Relaxed structures: SrSnO3

Hydrostatic pressure was applied to SrSnO3. The atoms and the lattice relaxed at each pressure.

SrSnO3 (Pm-3m), unstable to distortion according to a learned potential, relaxed in WC (SIESTA):
{"group": "Pm-3m", "cell": {"a": 4.086}, "sites": [["O", "3d", 0, 0, 0.5], ["Sn", "1a", 0, 0, 0], ["Sr", "1b", 0.5, 0.5, 0.5]]}

SrSnO3 (Pm-3m), at 4 GPa, relaxed in r2SCAN (VASP):
{"group": "Pm-3m", "cell": {"a": 4.036}, "sites": [["O", "3d", 0, 0, 0.5], ["Sn", "1a", 0, 0, 0], ["Sr", "1b", 0.5, 0.5, 0.5]]}

SrSnO3 (Pm-3m), at 4 GPa, relaxed in PBEsol (Quantum ESPRESSO):
{"group": "Pm-3m", "cell": {"a": 4.028}, "sites": [["O", "3d", 0, 0, 0.5], ["Sn", "1a", 0, 0, 0], ["Sr", "1b", 0.5, 0.5, 0.5]]}

SrSnO3 (Pm-3m), at 4 GPa, relaxed in WC (SIESTA):
{"group": "Pm-3m", "cell": {"a": 4.054}, "sites": [["O", "3d", 0, 0, 0.5], ["Sn", "1a", 0, 0, 0], ["Sr", "1b", 0.5, 0.5, 0.5]]}

SrSnO3 (Pm-3m), at 8 GPa, relaxed in r2SCAN (VASP):
{"group": "Pm-3m", "cell": {"a": 4.009}, "sites": [["O", "3d", 0, 0, 0.5], ["Sn", "1a", 0, 0, 0], ["Sr", "1b", 0.5, 0.5, 0.5]]}

SrSnO3 (Pm-3m), at 8 GPa, relaxed in PBEsol (Quantum ESPRESSO):
{"group": "Pm-3m", "cell": {"a": 3.999}, "sites": [["O", "3d", 0, 0, 0.5], ["Sn", "1a", 0, 0, 0], ["Sr", "1b", 0.5, 0.5, 0.5]]}

SrSnO3 (Pm-3m), at 8 GPa, relaxed in WC (SIESTA):
{"group": "Pm-3m", "cell": {"a": 4.024}, "sites": [["O", "3d", 0, 0, 0.5], ["Sn", "1a", 0, 0, 0], ["Sr", "1b", 0.5, 0.5, 0.5]]}

SrSnO3 (Pm-3m), at 16 GPa, relaxed in r2SCAN (VASP):
{"group": "Pm-3m", "cell": {"a": 3.96}, "sites": [["O", "3d", 0, 0, 0.5], ["Sn", "1a", 0, 0, 0], ["Sr", "1b", 0.5, 0.5, 0.5]]}

SrSnO3 (Pm-3m), at 16 GPa, relaxed in PBEsol (Quantum ESPRESSO):
{"group": "Pm-3m", "cell": {"a": 3.95}, "sites": [["O", "3d", 0, 0, 0.5], ["Sn", "1a", 0, 0, 0], ["Sr", "1b", 0.5, 0.5, 0.5]]}

SrSnO3 (Pm-3m), at 16 GPa, relaxed in WC (SIESTA):
{"group": "Pm-3m", "cell": {"a": 3.972}, "sites": [["O", "3d", 0, 0, 0.5], ["Sn", "1a", 0, 0, 0], ["Sr", "1b", 0.5, 0.5, 0.5]]}
